Relaxed structures: Cd2GaTaP4

One point defect at a time was put into Cd2GaTaP4: Ta-on-Ga antisite; Cd vacancy; Ga-on-Ta antisite. The perfect cell has 32 atoms. Its lattice was held, and the atoms relaxed.

A neutral Ta-on-Ga antisite in Cd2GaTaP4 (Pmm2), 32-atom cell, spin-polarized, relaxed in PBEsol:
{"group": "Fmm2", "cell": {"a": 15.759, "b": 16.019, "c": 11.635}, "sites": [["Cd", "16e", 0.1229, 0.1225, 0.8782], ["Cd", "16e", 0.1291, 0.1223, 0.3696], ["Ga", "4a", 0, 0, 0.1314], ["Ga", "8d", 0.2478, 0, 0.126], ["P", "8c", 0, 0.1225, 0.5069], ["P", "8c", 0, 0.1261, 0.018], ["P", "8d", 0.1252, 0, 0.2389], ["P", "8d", 0.1253, 0, 0.7387], ["P", "16e", 0.1248, 0.2481, 0.7394], ["P", "16e", 0.2498, 0.125, 0.5125], ["Ta", "4a", 0, 0, 0.6267], ["Ta", "8b", 0.25, 0.25, 0.1215], ["Ta", "8c", 0, 0.2466, 0.6215]]}

A neutral Cd vacancy in Cd2GaTaP4 (Pmm2), 32-atom cell, relaxed in PBEsol:
31
Lattice="7.8796 0 5.8176 -7.8796 0 5.8176 0 -8.0095 -5.8176" pbc="T T T"
P -1.863 -6.055 -1.717
P 1.863 -6.055 -1.717
Cd 0 -5.354 -0.053
Cd -3.769 -6.038 0.035
Cd 3.769 -6.038 0.035
P 0 -7.671 1.371
P -3.875 -4.027 1.552
P 3.875 -4.027 1.552
P 0 -1.19 1.642
P 0 -3.491 1.776
Ga -5.907 -4.012 2.766
Ga 5.907 -4.012 2.766
Ta -1.858 -7.985 2.885
Ta 1.858 -7.985 2.885
Ga -2.048 -3.933 2.997
Ga 2.048 -3.933 2.997
Ta -1.824 -0.182 2.972
Ta 1.824 -0.182 2.972
P -6.057 -1.978 4.081
P 6.057 -1.978 4.081
P -2.102 -6.034 4.242
P 2.102 -6.034 4.242
P -2.152 -1.978 4.437
P 2.152 -1.978 4.437
Cd 0 -5.9 5.602
Cd -4.28 -2.006 5.902
Cd 4.28 -2.006 5.902
Cd 0 -1.922 5.871
P 0 -4.048 7.279
P -3.993 -0.024 7.546
P 3.993 -0.024 7.546

A neutral Ga-on-Ta antisite in Cd2GaTaP4 (Pmm2), 32-atom cell, relaxed in PBEsol:
{"group": "Fmm2", "cell": {"a": 15.759, "b": 16.019, "c": 11.635}, "sites": [["Cd", "16e", 0.1233, 0.1318, 0.128], ["Cd", "16e", 0.1262, 0.1233, 0.6189], ["Ga", "4a", 0, 0, 0.3672], ["Ga", "8b", 0.25, 0.25, 0.3802], ["Ga", "8c", 0, 0.2469, 0.3777], ["P", "8c", 0, 0.1257, 0.7614], ["P", "8c", 0, 0.1257, 0.2625], ["P", "8d", 0.1201, 0, 0.9965], ["P", "8d", 0.1289, 0, 0.4794], ["P", "16e", 0.1248, 0.2492, 0.49], ["P", "16e", 0.2489, 0.1255, 0.7636], ["Ta", "4a", 0, 0, 0.8696], ["Ta", "8d", 0.2426, 0, 0.8726]]}
